Relaxed structures: CoNiSi4

In CoNiSi4, every Ni atom was replaced by Pd or Pt. Each began in the structure of CoNiSi4, and the atoms and the lattice relaxed within its symmetry.

CoNiSi4 (P4/mmm), relaxed in PBEsol (GPAW):
{"group": "P4/mmm", "cell": {"a": 3.784, "c": 5.333}, "sites": [["Co", "1a", 0, 0, 0], ["Ni", "1d", 0.5, 0.5, 0.5], ["Si", "4i", 0, 0.5, 0.2461]]}

CoPtSi4 (P4/mmm), held on the lattice of CoNiSi4, relaxed in PBEsol (GPAW):
{"group": "P4/mmm", "cell": {"a": 3.784, "c": 5.334}, "sites": [["Co", "1a", 0, 0, 0], ["Pt", "1d", 0.5, 0.5, 0.5], ["Si", "4i", 0, 0.5, 0.2283]]}
